Relaxed structures: HfS2

In HfS2, every Hf atom was replaced by Zr or Sn. Each began in the structure of HfS2, and the atoms and the lattice relaxed within its symmetry.

HfS2 (P-3m1), relaxed in vdW-DF3-opt1 (Quantum ESPRESSO):
{"group": "P-3m1", "cell": {"a": 3.606, "c": 5.797}, "sites": [["Hf", "1a", 0, 0, 0], ["S", "2d", "1/3", "2/3", 0.2505]]}

ZrS2 (P-3m1), relaxed in LDA (SIESTA):
{"group": "P-3m1", "cell": {"a": 3.597, "c": 5.615}, "sites": [["S", "2d", "1/3", "2/3", 0.2594], ["Zr", "1a", 0, 0, 0]]}

SnS2 (P-3m1), relaxed in vdW-DF3-opt1 (Quantum ESPRESSO):
{"group": "P-3m1", "cell": {"a": 3.682, "c": 5.802}, "sites": [["S", "2d", "1/3", "2/3", 0.2557], ["Sn", "1a", 0, 0, 0]]}
